Relaxed structures: Ga4TeSe3

Shear strain was applied to Ga4TeSe3 between [11-20] and [0001]. The strain is the decrease of the right angle between them, in hundredths of a radian. Indices refer to the conventional cell of the ordered crystal (P-3m1). Only the atoms relaxed in the strained cells.

Ga4TeSe3 (P-3m1), relaxed in r2SCAN+D3(BJ) (VASP):
{"group": "P-3m1", "cell": {"a": 3.836, "c": 32.596}, "sites": [["Ga", "2d", "1/3", "2/3", 0.3296], ["Ga", "2d", "1/3", "2/3", 0.4039], ["Ga", "2d", "1/3", "2/3", 0.84], ["Ga", "2d", "1/3", "2/3", 0.9147], ["Se", "2d", "1/3", "2/3", 0.0509], ["Se", "2d", "1/3", "2/3", 0.1943], ["Se", "2d", "1/3", "2/3", 0.7048], ["Te", "2d", "1/3", "2/3", 0.5543]]}

Ga4TeSe3 (P-3m1), relaxed in rev-vdW-DF2 (VASP):
{"group": "P-3m1", "cell": {"a": 3.873, "c": 32.533}, "sites": [["Ga", "2d", "1/3", "2/3", 0.3289], ["Ga", "2d", "1/3", "2/3", 0.4041], ["Ga", "2d", "1/3", "2/3", 0.84], ["Ga", "2d", "1/3", "2/3", 0.9155], ["Se", "2d", "1/3", "2/3", 0.0494], ["Se", "2d", "1/3", "2/3", 0.1952], ["Se", "2d", "1/3", "2/3", 0.7062], ["Te", "2d", "1/3", "2/3", 0.5533]]}

Ga4TeSe3 (P-3m1), +2.25% shear strain between [11-20] and [0001], relaxed in r2SCAN+D3(BJ) (VASP):
{"group": "P-1", "cell": {"a": 3.837, "b": 3.837, "c": 32.538, "alpha": 90.64, "beta": 90.64, "gamma": 120.0}, "sites": [["Ga", "2i", 0.3238, 0.6617, 0.8289], ["Ga", "2i", 0.325, 0.6638, 0.3405], ["Ga", "2i", 0.3347, 0.6717, 0.9034], ["Ga", "2i", 0.3369, 0.6749, 0.4153], ["Se", "2i", 0.3235, 0.6522, 0.5503], ["Se", "2i", 0.3479, 0.6758, 0.6939], ["Se", "2i", 0.3491, 0.678, 0.2055], ["Te", "2i", 0.3243, 0.6541, 0.0547]]}

Ga4TeSe3 (P-3m1), +2.25% shear strain between [11-20] and [0001], relaxed in rev-vdW-DF2 (VASP):
{"group": "P-1", "cell": {"a": 3.873, "b": 3.873, "c": 32.54, "alpha": 90.64, "beta": 90.64, "gamma": 120.0}, "sites": [["Ga", "2i", 0.3264, 0.6599, 0.829], ["Ga", "2i", 0.3281, 0.6621, 0.3398], ["Ga", "2i", 0.336, 0.6697, 0.9042], ["Ga", "2i", 0.3387, 0.6724, 0.4153], ["Se", "2i", 0.3216, 0.6544, 0.5495], ["Se", "2i", 0.345, 0.6775, 0.6953], ["Se", "2i", 0.3467, 0.6797, 0.2061], ["Te", "2i", 0.323, 0.6559, 0.0532]]}

Ga4TeSe3 (P-3m1), +4.5% shear strain between [11-20] and [0001], relaxed in r2SCAN+D3(BJ) (VASP):
{"group": "P-1", "cell": {"a": 3.837, "b": 3.837, "c": 32.544, "alpha": 91.29, "beta": 91.29, "gamma": 119.99}, "sites": [["Ga", "2i", 0.3041, 0.6446, 0.8291], ["Ga", "2i", 0.3203, 0.6762, 0.3405], ["Ga", "2i", 0.3237, 0.664, 0.9036], ["Ga", "2i", 0.3409, 0.697, 0.4153], ["Se", "2i", 0.3129, 0.6236, 0.5503], ["Se", "2i", 0.3594, 0.6701, 0.6939], ["Se", "2i", 0.3756, 0.7015, 0.2053], ["Te", "2i", 0.3273, 0.6536, 0.0545]]}

Ga4TeSe3 (P-3m1), +4.5% shear strain between [11-20] and [0001], relaxed in rev-vdW-DF2 (VASP):
{"group": "P-1", "cell": {"a": 3.873, "b": 3.873, "c": 32.546, "alpha": 91.29, "beta": 91.29, "gamma": 119.99}, "sites": [["Ga", "2i", 0.2995, 0.6463, 0.8293], ["Ga", "2i", 0.317, 0.6705, 0.3398], ["Ga", "2i", 0.3208, 0.6664, 0.9044], ["Ga", "2i", 0.3383, 0.6914, 0.4153], ["Se", "2i", 0.3154, 0.6288, 0.5496], ["Se", "2i", 0.3629, 0.6758, 0.6953], ["Se", "2i", 0.3803, 0.7, 0.2059], ["Te", "2i", 0.3301, 0.6514, 0.053]]}

Ga4TeSe3 (P-3m1), +6.75% shear strain between [11-20] and [0001], relaxed in r2SCAN+D3(BJ) (VASP):
{"group": "P-1", "cell": {"a": 3.837, "b": 3.837, "c": 32.522, "alpha": 91.45, "beta": 91.45, "gamma": 119.97}, "sites": [["Ga", "2i", 0.0353, 0.6625, 0.3406], ["Ga", "2i", 0.0747, 0.7025, 0.4154], ["Ga", "2i", 0.4187, 0.7749, 0.0972], ["Ga", "2i", 0.4587, 0.8148, 0.1716], ["Se", "2i", 0.1931, 0.5037, 0.7941], ["Se", "2i", 0.244, 0.9496, 0.5503], ["Se", "2i", 0.3129, 0.0192, 0.6937], ["Te", "2i", 0.2664, 0.5776, 0.9448]]}

Ga4TeSe3 (P-3m1), +6.75% shear strain between [11-20] and [0001], relaxed in rev-vdW-DF2 (VASP):
{"group": "P-1", "cell": {"a": 3.873, "b": 3.873, "c": 32.526, "alpha": 91.48, "beta": 91.48, "gamma": 119.97}, "sites": [["Ga", "2i", 0.0381, 0.6706, 0.3403], ["Ga", "2i", 0.079, 0.7126, 0.4158], ["Ga", "2i", 0.4189, 0.7745, 0.0962], ["Ga", "2i", 0.4616, 0.8186, 0.1714], ["Se", "2i", 0.1899, 0.4991, 0.7934], ["Se", "2i", 0.2389, 0.9388, 0.5491], ["Se", "2i", 0.3106, 0.0117, 0.6948], ["Te", "2i", 0.2667, 0.5782, 0.9464]]}
